Relaxed structures: Cu2FeSnSe4

One point defect at a time was put into Cu2FeSnSe4: Sn vacancy; C interstitial. The perfect cell has 32 atoms. Its lattice was held, and the atoms relaxed.

Cu2FeSnSe4 (I-42m), spin-polarized, relaxed in r2SCAN:
{"group": "I-42m", "cell": {"a": 5.726, "c": 11.208}, "sites": [["Cu", "4d", 0, 0.5, 0.25], ["Fe", "2a", 0, 0, 0], ["Se", "8i", 0.2376, 0.2376, 0.1334], ["Sn", "2b", 0, 0, 0.5]]}

A neutral Sn vacancy in Cu2FeSnSe4 (I-42m), 32-atom cell, spin-polarized, relaxed in r2SCAN:
{"group": "I-4m2", "cell": {"a": 8.097, "c": 22.416}, "sites": [["Cu", "16j", 0.2383, 0.2534, 0.6221], ["Fe", "4e", 0, 0, 0.2521], ["Fe", "4f", 0, 0.5, 0.5049], ["Se", "8i", 0, 0.2356, 0.8163], ["Se", "8i", 0, 0.238, 0.3189], ["Se", "8i", 0, 0.2611, 0.5617], ["Se", "8i", 0, 0.2623, 0.0666], ["Sn", "2a", 0, 0, 0], ["Sn", "2c", 0, 0.5, 0.25], ["Sn", "2d", 0, 0.5, 0.75]]}

A neutral Sn vacancy in Cu2FeSnSe4 (I-42m), 32-atom cell, spin-polarized, relaxed in PBEsol:
{"group": "I-4m2", "cell": {"a": 8.011, "c": 22.156}, "sites": [["Cu", "16j", 0.2412, 0.2521, 0.6223], ["Fe", "4e", 0, 0, 0.2507], ["Fe", "4f", 0, 0.5, 0.5036], ["Se", "8i", 0, 0.2283, 0.8177], ["Se", "8i", 0, 0.2285, 0.3188], ["Se", "8i", 0, 0.2676, 0.5621], ["Se", "8i", 0, 0.2736, 0.0669], ["Sn", "2a", 0, 0, 0], ["Sn", "2c", 0, 0.5, 0.25], ["Sn", "2d", 0, 0.5, 0.75]]}

A neutral C interstitial in Cu2FeSnSe4 (I-42m), 32-atom cell, spin-polarized, relaxed in r2SCAN:
33
Lattice="5.7256 -5.7256 0 -5.7256 -5.7256 0 0 5.7256 -11.2079" pbc="T T T"
Sn 2.778 -2.923 -11.122
Fe -0.039 -0.121 -11.145
Sn 2.657 2.73 -11.088
Se 1.259 -4.523 -9.77
Se -1.447 -1.465 -9.711
Se 4.353 -1.456 -9.64
Se 1.292 1.171 -9.56
Cu -0.01 -2.953 -8.453
Cu -2.887 -0.015 -8.44
Cu 2.882 -0.119 -8.296
Cu -0.029 2.771 -8.315
Se -1.499 -4.27 -7.093
Se 1.459 -1.609 -7.059
Se -4.237 -1.507 -7.128
Se -1.572 1.432 -7.038
Fe -2.819 -2.814 -5.673
Sn 0.054 -5.704 -5.583
Sn -0.009 -0.038 -5.577
Fe 2.839 -2.9 -5.536
Se -4.29 -4.025 -4.236
Se -1.464 -7.222 -4.129
Se -1.51 -1.558 -4.064
Se 1.466 -4.195 -3.993
Cu -2.553 -5.335 -3.179
Cu 2.848 -5.76 -2.788
Cu -0.092 -8.626 -2.68
Cu 0.036 -2.687 -2.4
Se 1.323 -0.614 -2.073
Se 1.339 -7.132 -1.462
Se -1.341 -4.359 -1.41
Se 4.268 -4.414 -1.387
C 0.995 -1.948 -0.8
Fe -0.005 -0.354 -0.115

A neutral C interstitial in Cu2FeSnSe4 (I-42m), 32-atom cell, spin-polarized, relaxed in PBEsol:
33
Lattice="5.6645 -5.6645 0 -5.6645 -5.6645 0 0 5.6645 -11.0781" pbc="T T T"
Sn 2.731 -2.919 -10.968
Fe -0.021 -0.115 -11.034
Sn 2.641 2.692 -10.932
Se 1.165 -4.615 -9.692
Se -1.374 -1.407 -9.598
Se 4.36 -1.384 -9.535
Se 1.225 1.113 -9.431
Cu -0.006 -2.975 -8.401
Cu -2.86 -0.023 -8.351
Cu 2.849 -0.12 -8.195
Cu -0.03 2.753 -8.217
Se -4.109 -1.572 -7.05
Se -1.534 -4.18 -7.023
Se 1.485 -1.679 -7.026
Se -1.615 1.464 -6.982
Fe -2.771 -2.8 -5.571
Sn 0.079 -5.638 -5.524
Fe 2.803 -2.867 -5.473
Sn -0.019 -0.062 -5.527
Se -4.233 -3.921 -4.171
Se -1.499 -7.168 -4.083
Se -1.549 -1.582 -3.979
Se 1.484 -4.07 -3.914
Cu -2.499 -5.222 -3.181
Cu 2.811 -5.673 -2.749
Cu -0.122 -8.518 -2.642
Cu 0.037 -2.62 -2.322
Se 1.261 -0.576 -2.131
Se 1.291 -7.018 -1.461
Se 4.271 -4.407 -1.354
Se -1.259 -4.342 -1.381
C 1.011 -1.8 -0.7
Fe -0.022 -0.407 -0.13
